Relaxed structures: Zn2Sn2PAs3

In Zn2Sn2PAs3, one P atom in 4 was replaced by Si, S or Ge. All runs used one cell of 32 atoms, in which the atoms and the lattice relaxed.

Zn2Sn2PAs3 (C2), relaxed in LDA (CP2K):
{"group": "C2", "cell": {"a": 12.81, "b": 5.744, "c": 5.728, "beta": 116.47}, "sites": [["As", "2a", 0, 0.7658, 0], ["As", "4c", 0.2499, 0.7396, 0.777], ["P", "2b", 0, 0.2257, 0.5], ["Sn", "4c", 0.1246, 0.4871, 0.3768], ["Zn", "4c", 0.1204, 0.9994, 0.8588]]}

Si substituting for P in Zn2Sn2PAs3 (C2), 1 in 4, relaxed in r2SCAN (our DFT code):
32
Lattice="-2.5841 5.8101 5.1877 -2.5841 -5.8101 5.1877 13.0768 0 0.0277" pbc="T T T"
Zn 11.181 -0.015 0.758
Sn 7.17 -0.111 2.001
Si 5.246 -1.71 2.608
P -1.292 1.327 2.594
Sn 9.837 -2.977 3.231
Sn 3.323 -0.111 3.214
Sn 9.853 2.854 3.27
As 1.243 -1.477 4.047
As 7.81 1.423 4.03
As 1.263 4.314 4.027
As 7.827 -4.439 4.052
Zn 5.935 -2.95 4.523
Zn -0.688 -0.015 4.457
Zn 5.893 2.91 4.488
As 3.966 -4.264 5.223
As 10.45 -1.359 5.197
As 3.942 1.546 5.181
As -2.541 4.451 5.206
Zn 2.015 -2.9 5.915
Zn 8.535 0.024 5.926
Zn 1.973 2.86 5.88
As 0.098 -4.387 6.373
As 6.646 -1.496 6.376
As 0.082 1.371 6.351
As 6.666 4.333 6.356
Sn -1.944 -2.956 7.133
Sn 4.59 -0.066 7.147
Sn -1.928 2.833 7.172
P 2.662 -1.595 7.795
P -3.876 1.31 7.782
Sn 0.735 -0.066 8.444
Zn -3.21 0.024 9.665

Si substituting for P in Zn2Sn2PAs3 (C2), 1 in 4, relaxed in PBEsol (our DFT code):
32
Lattice="-2.5706 5.7859 5.1655 -2.5706 -5.7859 5.1655 13.0218 0 0.0343" pbc="T T T"
Zn 11.139 -0.015 0.769
Sn 7.134 -0.116 1.997
Si 5.226 -1.728 2.6
P -1.285 1.315 2.583
Sn 9.793 -2.965 3.22
Sn 3.317 -0.116 3.203
Sn 9.811 2.845 3.264
As 1.235 -1.469 4.047
As 7.769 1.416 4.03
As 1.251 4.297 4.024
As 7.79 -4.428 4.055
Zn -0.688 -0.015 4.431
Zn 5.916 -2.942 4.513
Zn 5.87 2.901 4.469
As 3.953 -4.232 5.208
As 10.404 -1.339 5.179
As 3.928 1.554 5.158
As -2.523 4.447 5.187
Zn 2.011 -2.885 5.896
Zn 8.502 0.03 5.911
Zn 1.965 2.844 5.852
As 0.111 -4.37 6.335
As 6.629 -1.489 6.341
As 0.091 1.358 6.311
As 6.646 4.317 6.318
Sn -1.93 -2.941 7.101
Sn 4.573 -0.065 7.118
Sn -1.912 2.821 7.145
P -3.856 1.297 7.748
P 2.655 -1.599 7.765
Sn 0.737 -0.065 8.413
Zn -3.192 0.03 9.619

Si substituting for P in Zn2Sn2PAs3 (C2), 1 in 4, relaxed in LDA (CP2K):
32
Lattice="-2.5452 5.7317 5.1152 -2.5452 -5.7317 5.1152 12.8936 0 0.0341" pbc="T T T"
Zn 11.028 -0.016 0.76
Sn 7.071 -0.109 1.974
Si 5.174 -1.681 2.575
P -1.273 1.311 2.558
Sn 9.694 -2.935 3.193
Sn 3.277 -0.109 3.175
Sn 9.712 2.818 3.232
As 7.715 -4.387 4.006
As 1.226 -1.46 3.999
As 7.699 1.4 3.984
As 1.243 4.251 3.981
Zn -0.679 -0.016 4.389
Zn 5.813 2.871 4.424
Zn 5.855 -2.913 4.458
As 10.303 -1.335 5.131
As 3.891 1.531 5.111
As -2.5 4.397 5.133
As 3.912 -4.2 5.154
Zn 1.99 -2.861 5.84
Zn 1.948 2.819 5.806
Zn 8.417 0.026 5.856
As 0.105 -4.332 6.28
As 6.56 -1.481 6.284
As 0.088 1.345 6.259
As 6.577 4.272 6.266
Sn -1.908 -2.914 7.032
Sn 4.533 -0.066 7.048
Sn -1.891 2.796 7.071
P 2.629 -1.574 7.69
P -3.818 1.295 7.673
Sn 0.724 -0.066 8.332
Zn -3.159 0.026 9.524

S substituting for P in Zn2Sn2PAs3 (C2), 1 in 4, relaxed in r2SCAN (our DFT code):
32
Lattice="-2.6125 5.8331 5.2131 -2.6125 -5.8331 5.2131 13.0848 0 -0.0393" pbc="T T T"
Zn 11.17 0.011 0.684
Sn 7.27 -0.067 1.889
S 5.236 -1.594 2.587
P -1.306 1.318 2.607
Sn 9.855 -2.987 3.212
Sn 9.836 2.848 3.193
Sn 3.202 -0.067 3.285
As 7.807 -4.422 4.003
As 7.798 1.403 3.998
As 1.178 -1.537 4.068
As 1.25 4.337 4.058
Zn 5.893 2.903 4.44
Zn 5.892 -2.975 4.494
Zn -0.698 0.011 4.49
As 3.91 -4.27 5.167
As 10.461 -1.362 5.186
As 3.95 1.563 5.22
As -2.601 4.471 5.201
Zn 1.967 -2.931 5.947
Zn 8.526 0.002 5.899
Zn 1.968 2.858 5.893
As 6.61 -1.497 6.329
As 6.682 4.296 6.319
As 0.062 -4.43 6.389
As 0.053 1.411 6.384
Sn -1.976 -2.985 7.194
Sn 4.568 -0.085 7.164
Sn -1.996 2.846 7.175
P 2.624 -1.605 7.8
P -3.919 1.302 7.82
Sn 0.68 -0.085 8.436
Zn -3.278 0.002 9.701

S substituting for P in Zn2Sn2PAs3 (C2), 1 in 4, relaxed in PBEsol (our DFT code):
32
Lattice="-2.5829 5.8179 5.198 -2.5829 -5.8179 5.198 12.9829 0 -0.0158" pbc="T T T"
Zn 11.061 0.014 0.715
Sn 7.214 -0.043 1.906
S 5.2 -1.587 2.591
P -1.291 1.295 2.599
Sn 9.779 -2.982 3.234
Sn 9.76 2.835 3.203
Sn 3.186 -0.043 3.277
As 7.735 -4.416 4.03
As 7.731 1.388 4.036
As 1.195 -1.542 4.062
As 1.234 4.319 4.066
Zn 5.852 2.903 4.437
Zn 5.844 -2.949 4.485
Zn -0.661 0.014 4.467
As 3.879 -4.251 5.162
As -2.573 -1.348 5.211
As 3.938 1.567 5.219
As 10.39 4.47 5.169
Zn 1.965 -2.915 5.944
Zn 8.484 -0.004 5.915
Zn 1.973 2.868 5.895
As 0.087 -4.43 6.345
As 6.584 -1.499 6.314
As 6.622 4.276 6.318
As 0.082 1.402 6.351
Sn -1.962 2.835 7.146
Sn -1.943 -2.983 7.177
Sn 4.551 -0.086 7.162
P 2.617 -1.614 7.789
P -3.874 1.287 7.797
Sn 0.683 -0.086 8.416
Zn -3.25 -0.004 9.663

S substituting for P in Zn2Sn2PAs3 (C2), 1 in 4, relaxed in LDA (CP2K):
32
Lattice="-2.5703 5.7588 5.1449 -2.5703 -5.7588 5.1449 12.8816 0 -0.0346" pbc="T T T"
Zn 10.987 0.011 0.687
Sn 7.164 -0.053 1.862
S 5.156 -1.576 2.555
P -1.285 1.298 2.572
Sn 9.696 -2.95 3.181
Sn 3.147 -0.053 3.248
Sn 9.677 2.808 3.154
As 7.679 -4.373 3.962
As 1.169 -1.524 4.016
As 7.672 1.374 3.96
As 1.226 4.276 4.013
Zn 5.798 -2.924 4.42
Zn -0.676 0.011 4.423
Zn 5.801 2.867 4.378
As 3.848 -4.209 5.101
As 10.312 4.418 5.096
As -2.571 -1.341 5.159
As 3.893 1.549 5.155
Zn 8.402 -0.003 5.835
Zn 1.944 2.835 5.836
Zn 1.94 -2.892 5.877
As 6.515 -1.483 6.242
As 6.572 4.235 6.239
As 0.069 -4.385 6.295
As 0.062 1.386 6.293
Sn -1.936 -2.951 7.101
Sn 4.506 -0.083 7.07
Sn -1.955 2.809 7.074
P 2.585 -1.582 7.7
P -3.855 1.287 7.717
Sn 0.665 -0.083 8.33
Zn -3.231 -0.003 9.565

Ge substituting for P in Zn2Sn2PAs3 (C2), 1 in 4, relaxed in r2SCAN (our DFT code):
32
Lattice="-2.5896 5.8088 5.1856 -2.5896 -5.8088 5.1856 13.1255 0 0.0381" pbc="T T T"
Zn 11.237 -0.019 0.77
Sn 7.217 -0.106 2.009
Ge 5.268 -1.75 2.612
P -1.295 1.334 2.593
Sn 9.878 -2.973 3.234
Sn 3.319 -0.106 3.214
Sn 9.898 2.86 3.284
As 7.848 1.435 4.035
As 1.268 4.326 4.019
As 7.875 -4.448 4.055
As 1.241 -1.47 4.052
Zn -0.701 -0.019 4.454
Zn 5.924 2.915 4.492
Zn 5.986 -2.989 4.584
As 3.977 -4.26 5.227
As 10.482 -1.355 5.201
As 3.969 1.549 5.182
As -2.535 4.454 5.208
Zn 1.96 2.819 5.825
Zn 2.022 -2.894 5.917
Zn 8.571 0.032 5.93
As 0.098 -4.374 6.374
As 6.678 -1.483 6.391
As 0.071 1.361 6.354
As 6.706 4.339 6.357
Sn -1.952 -2.949 7.125
Sn 4.608 -0.067 7.151
Sn -1.932 2.836 7.175
P 2.678 -1.592 7.797
P -3.884 1.316 7.778
Sn 0.748 -0.067 8.444
Zn -3.215 0.032 9.665

Ge substituting for P in Zn2Sn2PAs3 (C2), 1 in 4, relaxed in PBEsol (our DFT code):
32
Lattice="-2.5756 5.7835 5.1642 -2.5756 -5.7835 5.1642 13.0697 0 0.0455" pbc="T T T"
Zn 11.196 -0.019 0.782
Sn 7.179 -0.112 2.005
Ge 5.247 -1.775 2.605
P -1.288 1.322 2.582
Sn 9.832 -2.96 3.223
Sn 3.316 -0.112 3.204
Sn 9.856 2.851 3.28
As 7.807 1.426 4.035
As 1.256 4.309 4.015
As 7.839 -4.437 4.06
As 1.233 -1.461 4.055
Zn -0.702 -0.019 4.428
Zn 5.902 2.905 4.474
Zn 5.968 -2.979 4.578
As 3.963 -4.227 5.214
As 10.434 -1.335 5.183
As 3.955 1.556 5.16
As -2.515 4.448 5.191
Zn 1.95 2.805 5.796
Zn 2.017 -2.878 5.899
Zn 8.538 0.04 5.917
As 0.112 -4.357 6.339
As 0.079 1.346 6.314
As 6.686 4.323 6.319
As 6.663 -1.474 6.359
Sn -1.938 -2.933 7.093
Sn 4.591 -0.066 7.123
Sn -1.914 2.824 7.151
P -3.863 1.303 7.746
P 2.671 -1.597 7.769
Sn 0.752 -0.066 8.415
Zn -3.195 0.04 9.621

Ge substituting for P in Zn2Sn2PAs3 (C2), 1 in 4, relaxed in LDA (CP2K):
32
Lattice="-2.5503 5.7341 5.1204 -2.5503 -5.7341 5.1204 12.9157 0 0.0324" pbc="T T T"
Zn 11.058 -0.016 0.761
Sn 7.096 -0.108 1.976
Ge 5.183 -1.726 2.576
P -1.275 1.317 2.56
Sn 9.711 -2.932 3.19
Sn 3.27 -0.108 3.177
Sn 9.733 2.826 3.241
As 7.742 -4.396 4.006
As 1.219 -1.455 4.008
As 7.716 1.408 3.984
As 1.242 4.263 3.974
Zn -0.693 -0.016 4.392
Zn 5.827 2.877 4.427
Zn 5.883 -2.945 4.511
As 10.31 -1.332 5.13
As 3.904 1.532 5.111
As -2.495 4.402 5.143
As 3.911 -4.202 5.162
Zn 1.988 -2.857 5.847
Zn 1.932 2.789 5.762
Zn 8.431 0.036 5.858
As 0.099 -4.326 6.289
As 6.574 -1.471 6.299
As 0.073 1.338 6.267
As 6.596 4.279 6.265
Sn -1.918 -2.908 7.033
Sn 4.536 -0.065 7.053
Sn -1.896 2.802 7.084
P 2.632 -1.573 7.697
P -3.825 1.301 7.681
Sn 0.728 -0.065 8.34
Zn -3.166 0.036 9.536
